Relaxed structures: Mo2V2C3

Hydrostatic pressure was applied to Mo2V2C3. The atoms and the lattice relaxed at each pressure.

Mo2V2C3 (R3m), at 4 GPa, relaxed in r2SCAN (VASP):
{"group": "R3m", "cell": {"a": 2.954, "c": 28.782}, "sites": [["C", "3a", 0, 0, 0.007], ["C", "3a", 0, 0, 0.4971], ["C", "3a", 0, 0, 0.9136], ["Mo", "3a", 0, 0, 0.6269], ["Mo", "3a", 0, 0, 0.7891], ["V", "3a", 0, 0, 0.2046], ["V", "3a", 0, 0, 0.3768]]}

Mo2V2C3 (R3m), at 4 GPa, relaxed in PBEsol (VASP):
{"group": "R3m", "cell": {"a": 2.936, "c": 28.579}, "sites": [["C", "3a", 0, 0, 0.0067], ["C", "3a", 0, 0, 0.497], ["C", "3a", 0, 0, 0.9137], ["Mo", "3a", 0, 0, 0.6269], ["Mo", "3a", 0, 0, 0.7893], ["V", "3a", 0, 0, 0.2046], ["V", "3a", 0, 0, 0.3768]]}

Mo2V2C3 (R3m), at 8 GPa, relaxed in r2SCAN (VASP):
{"group": "R3m", "cell": {"a": 2.942, "c": 28.663}, "sites": [["C", "3a", 0, 0, 0.0864], ["C", "3a", 0, 0, 0.5029], ["C", "3a", 0, 0, 0.993], ["Mo", "3a", 0, 0, 0.2111], ["Mo", "3a", 0, 0, 0.3731], ["V", "3a", 0, 0, 0.623], ["V", "3a", 0, 0, 0.7955]]}

Mo2V2C3 (R3m), at 8 GPa, relaxed in PBEsol (VASP):
{"group": "R3m", "cell": {"a": 2.924, "c": 28.463}, "sites": [["C", "3a", 0, 0, 0.0068], ["C", "3a", 0, 0, 0.497], ["C", "3a", 0, 0, 0.9136], ["Mo", "3a", 0, 0, 0.627], ["Mo", "3a", 0, 0, 0.789], ["V", "3a", 0, 0, 0.2046], ["V", "3a", 0, 0, 0.377]]}

Mo2V2C3 (R3m), at 12 GPa, relaxed in r2SCAN (VASP):
{"group": "R3m", "cell": {"a": 2.93, "c": 28.552}, "sites": [["C", "3a", 0, 0, 0.0865], ["C", "3a", 0, 0, 0.5029], ["C", "3a", 0, 0, 0.9929], ["Mo", "3a", 0, 0, 0.2113], ["Mo", "3a", 0, 0, 0.3731], ["V", "3a", 0, 0, 0.6228], ["V", "3a", 0, 0, 0.7955]]}

Mo2V2C3 (R3m), at 12 GPa, relaxed in PBEsol (VASP):
{"group": "R3m", "cell": {"a": 2.913, "c": 28.355}, "sites": [["C", "3a", 0, 0, 0.0069], ["C", "3a", 0, 0, 0.497], ["C", "3a", 0, 0, 0.9136], ["Mo", "3a", 0, 0, 0.627], ["Mo", "3a", 0, 0, 0.7888], ["V", "3a", 0, 0, 0.2046], ["V", "3a", 0, 0, 0.3771]]}

Mo2V2C3 (R3m), at 16 GPa, relaxed in r2SCAN (VASP):
{"group": "R3m", "cell": {"a": 2.919, "c": 28.447}, "sites": [["C", "3a", 0, 0, 0.0072], ["C", "3a", 0, 0, 0.4971], ["C", "3a", 0, 0, 0.9135], ["Mo", "3a", 0, 0, 0.6269], ["Mo", "3a", 0, 0, 0.7885], ["V", "3a", 0, 0, 0.2045], ["V", "3a", 0, 0, 0.3773]]}

Mo2V2C3 (R3m), at 16 GPa, relaxed in PBEsol (VASP):
{"group": "R3m", "cell": {"a": 2.902, "c": 28.253}, "sites": [["C", "3a", 0, 0, 0.007], ["C", "3a", 0, 0, 0.497], ["C", "3a", 0, 0, 0.9135], ["Mo", "3a", 0, 0, 0.627], ["Mo", "3a", 0, 0, 0.7886], ["V", "3a", 0, 0, 0.2046], ["V", "3a", 0, 0, 0.3773]]}
